Relaxed structures: FePt2Ni3

The amount of Ag in FePt2Ni3 was varied, by putting it in place of one Pt atom in cells of 24 and 12 atoms. In each cell the atoms and the lattice relaxed.

Ag substituting for Pt in FePt2Ni3 (P4/mmm), 12.5% Ag, spin-polarized, relaxed in PBEsol (VASP):
{"group": "I4mm", "cell": {"a": 5.277, "c": 21.178}, "sites": [["Ag", "2a", 0, 0, 0.1619], ["Fe", "2a", 0, 0, 0.0019], ["Fe", "2a", 0, 0, 0.4982], ["Fe", "4b", 0, 0.5, 0.5], ["Ni", "8c", 0.2429, 0.2429, 0.5755], ["Ni", "8c", 0.2478, 0.2478, 0.7507], ["Ni", "8c", 0.2481, 0.2481, 0.9239], ["Pt", "2a", 0, 0, 0.3356], ["Pt", "2a", 0, 0, 0.6647], ["Pt", "2a", 0, 0, 0.8371], ["Pt", "4b", 0, 0.5, 0.1642], ["Pt", "4b", 0, 0.5, 0.3359]]}

Ag substituting for Pt in FePt2Ni3 (P4/mmm), 25% Ag, spin-polarized, relaxed in PBEsol (VASP):
12
Lattice="-2.6462 2.6462 0 -2.6462 -2.6462 0 2.6462 0 10.565" pbc="T T T"
Fe 0 0 0.001
Ni -1.323 -1.323 1.577
Ni -1.323 1.323 1.577
Ag 0 0 3.445
Pt -2.646 0 3.468
Ni -1.323 -1.323 5.317
Ni -1.323 1.323 5.317
Pt -2.646 0 7.104
Pt 0 0 7.11
Ni -1.323 -1.323 8.957
Ni -1.323 1.323 8.957
Fe 0 0 10.559
